Relaxed structures: Pt6Cu5Sb

The outermost plane of Cu on both faces of a (001) film of Pt6Cu5Sb was replaced by Ni, Ag or Au. The film has 24 atoms in its cell. They relaxed, at the in-plane lattice that an earlier step gave it.

A (001) film of Pt6Cu5Sb, about 12 Å thick (on the ordered crystal's own axes), relaxed in PBEsol:
24
Lattice="7.1051 0 0 0 3.9665 0 0 0 23.0725" pbc="T T F"
Cu 0 1.983 6.498
Cu 3.553 1.983 6.606
Pt 1.891 0 6.666
Pt 5.214 0 6.666
Sb 0 0 8.505
Cu 3.553 0 8.649
Pt 1.832 1.983 8.589
Pt 5.273 1.983 8.589
Pt 1.755 0 10.572
Pt 5.35 0 10.572
Cu 3.553 1.983 10.564
Cu 0 1.983 10.663
Cu 3.553 0 12.409
Cu 0 0 12.508
Pt 1.797 1.983 12.501
Pt 5.308 1.983 12.501
Cu 0 1.983 14.424
Pt 1.72 0 14.484
Pt 5.385 0 14.484
Sb 3.553 1.983 14.568
Pt 1.661 1.983 16.407
Pt 5.444 1.983 16.407
Cu 0 0 16.467
Cu 3.553 0 16.575

A (001) film of Pt6Cu5Sb, about 12 Å thick (on the ordered crystal's own axes), relaxed in r2SCAN:
24
Lattice="7.1051 0 0 0 3.9665 0 0 0 23.0725" pbc="T T F"
Cu 0 1.983 6.415
Cu 3.553 1.983 6.55
Pt 1.877 0 6.607
Pt 5.228 0 6.607
Sb 0 0 8.471
Cu 3.553 0 8.606
Pt 1.825 1.983 8.552
Pt 5.28 1.983 8.552
Cu 3.553 1.983 10.547
Pt 1.752 0 10.557
Pt 5.353 0 10.557
Cu 0 1.983 10.671
Cu 3.553 0 12.401
Cu 0 0 12.525
Pt 1.8 1.983 12.516
Pt 5.305 1.983 12.516
Pt 1.727 0 14.52
Pt 5.378 0 14.52
Cu 0 1.983 14.467
Sb 3.553 1.983 14.601
Cu 0 0 16.523
Pt 1.675 1.983 16.465
Pt 5.43 1.983 16.465
Cu 3.553 0 16.657

A (001) film of Pt6Cu5Sb, about 12 Å thick (on the ordered crystal's own axes), with Ni for the outermost Cu, spin-polarized, relaxed in PBEsol:
24
Lattice="7.1051 0 0 0 3.9665 0 0 0 23.0759" pbc="T T F"
Pt 2.014 0 6.671
Pt 5.091 0 6.671
Ni 0 1.983 6.707
Ni 3.553 1.983 6.71
Sb 0 0 8.388
Pt 1.851 1.983 8.618
Pt 5.254 1.983 8.618
Cu 3.553 0 8.732
Pt 1.708 0 10.569
Pt 5.398 0 10.569
Cu 3.553 1.983 10.569
Cu 0 1.983 10.694
Cu 3.553 0 12.382
Cu 0 0 12.507
Pt 1.845 1.983 12.507
Pt 5.26 1.983 12.507
Cu 0 1.983 14.343
Pt 1.702 0 14.458
Pt 5.404 0 14.458
Sb 3.553 1.983 14.688
Ni 0 0 16.366
Ni 3.553 0 16.369
Pt 1.539 1.983 16.405
Pt 5.566 1.983 16.405

A (001) film of Pt6Cu5Sb, about 12 Å thick (on the ordered crystal's own axes), with Ni for the outermost Cu, spin-polarized, relaxed in r2SCAN (doubtful):
24
Lattice="7.1051 0 0 0 3.9665 0 0 0 23.0759" pbc="T T F"
Pt 1.974 0 6.604
Pt 5.131 0 6.604
Ni 0 1.983 6.617
Ni 3.553 1.983 6.607
Sb 0 0 8.382
Pt 1.852 1.983 8.562
Pt 5.253 1.983 8.562
Cu 3.553 0 8.675
Pt 1.711 0 10.549
Pt 5.394 0 10.549
Cu 3.553 1.983 10.549
Cu 0 1.983 10.705
Cu 3.553 0 12.371
Cu 0 0 12.527
Pt 1.842 1.983 12.527
Pt 5.263 1.983 12.527
Cu 0 1.983 14.401
Pt 1.701 0 14.514
Pt 5.404 0 14.514
Sb 3.553 1.983 14.694
Ni 0 0 16.469
Ni 3.553 0 16.458
Pt 1.579 1.983 16.472
Pt 5.526 1.983 16.472

A (001) film of Pt6Cu5Sb, about 12 Å thick (on the ordered crystal's own axes), with Ag for the outermost Cu, relaxed in PBEsol:
24
Lattice="7.1051 0 0 0 3.9665 0 0 0 23.0759" pbc="T T F"
Ag 0 1.983 5.962
Ag 3.553 1.983 6.235
Pt 1.776 0 6.677
Pt 5.329 0 6.677
Sb 0 0 8.574
Cu 3.553 0 8.584
Pt 1.863 1.983 8.586
Pt 5.242 1.983 8.586
Pt 1.792 0 10.575
Pt 5.313 0 10.575
Cu 0 1.983 10.623
Cu 3.553 1.983 10.583
Cu 0 0 12.493
Cu 3.553 0 12.452
Pt 1.76 1.983 12.501
Pt 5.345 1.983 12.501
Pt 1.69 0 14.49
Pt 5.415 0 14.49
Cu 0 1.983 14.492
Sb 3.553 1.983 14.502
Pt 1.777 1.983 16.399
Pt 5.328 1.983 16.399
Ag 0 0 16.841
Ag 3.553 0 17.114

A (001) film of Pt6Cu5Sb, about 12 Å thick (on the ordered crystal's own axes), with Ag for the outermost Cu, relaxed in r2SCAN:
24
Lattice="7.1051 0 0 0 3.9665 0 0 0 23.0759" pbc="T T F"
Ag 0 1.983 5.734
Ag 3.553 1.983 6.125
Pt 1.743 0 6.618
Pt 5.362 0 6.618
Sb 0 0 8.544
Cu 3.553 0 8.531
Pt 1.861 1.983 8.551
Pt 5.244 1.983 8.551
Pt 1.79 0 10.558
Pt 5.316 0 10.558
Cu 0 1.983 10.631
Cu 3.553 1.983 10.569
Cu 3.553 0 12.445
Cu 0 0 12.507
Pt 1.763 1.983 12.518
Pt 5.342 1.983 12.518
Pt 1.692 0 14.524
Pt 5.414 0 14.524
Cu 0 1.983 14.544
Sb 3.553 1.983 14.532
Pt 1.809 1.983 16.458
Pt 5.296 1.983 16.458
Ag 0 0 16.951
Ag 3.553 0 17.342

A (001) film of Pt6Cu5Sb, about 12 Å thick (on the ordered crystal's own axes), with Au for the outermost Cu, relaxed in PBEsol:
24
Lattice="7.1051 0 0 0 3.9665 0 0 0 23.0759" pbc="T T F"
Au 0 1.983 6.037
Au 3.553 1.983 6.324
Pt 1.768 0 6.621
Pt 5.337 0 6.621
Sb 0 0 8.573
Cu 3.553 0 8.568
Pt 1.849 1.983 8.594
Pt 5.256 1.983 8.594
Pt 1.795 0 10.574
Pt 5.31 0 10.574
Cu 0 1.983 10.624
Cu 3.553 1.983 10.585
Cu 0 0 12.491
Cu 3.553 0 12.452
Pt 1.758 1.983 12.502
Pt 5.347 1.983 12.502
Pt 1.703 0 14.482
Pt 5.402 0 14.482
Cu 0 1.983 14.507
Sb 3.553 1.983 14.503
Pt 1.785 1.983 16.455
Pt 5.32 1.983 16.455
Au 0 0 16.751
Au 3.553 0 17.039

A (001) film of Pt6Cu5Sb, about 12 Å thick (on the ordered crystal's own axes), with Au for the outermost Cu, relaxed in r2SCAN:
24
Lattice="7.1051 0 0 0 3.9665 0 0 0 23.0759" pbc="T T F"
Au 0 1.983 5.811
Au 3.553 1.983 6.255
Pt 1.729 0 6.562
Pt 5.377 0 6.562
Sb 0 0 8.543
Cu 3.553 0 8.516
Pt 1.846 1.983 8.561
Pt 5.259 1.983 8.561
Pt 1.792 0 10.557
Pt 5.313 0 10.557
Cu 0 1.983 10.629
Cu 3.553 1.983 10.573
Cu 3.553 0 12.447
Cu 0 0 12.503
Pt 1.76 1.983 12.518
Pt 5.345 1.983 12.518
Pt 1.707 0 14.515
Pt 5.398 0 14.515
Sb 3.553 1.983 14.533
Cu 0 1.983 14.56
Pt 1.824 1.983 16.514
Pt 5.281 1.983 16.514
Au 0 0 16.821
Au 3.553 0 17.265
